Relaxed structures: LiAlGe

In LiAlGe, a fraction x of the Ge atoms was replaced by Si. Every composition used one cell of 12 atoms with 4 of these sites, and the atoms and the lattice relaxed.

Li2Al2SiGe (P-4m2), relaxed in PBEsol (VASP):
{"group": "P-4m2", "cell": {"a": 4.191, "c": 5.922}, "sites": [["Al", "2g", 0, 0.5, 0.2466], ["Ge", "1c", 0.5, 0.5, 0.5], ["Li", "2g", 0, 0.5, 0.7491], ["Si", "1a", 0, 0, 0]]}

Li2Al2SiGe (P-4m2), relaxed in LDA (Quantum ESPRESSO):
{"group": "P-4m2", "cell": {"a": 4.148, "c": 5.862}, "sites": [["Al", "2g", 0, 0.5, 0.2468], ["Ge", "1c", 0.5, 0.5, 0.5], ["Li", "2g", 0, 0.5, 0.7488], ["Si", "1a", 0, 0, 0]]}
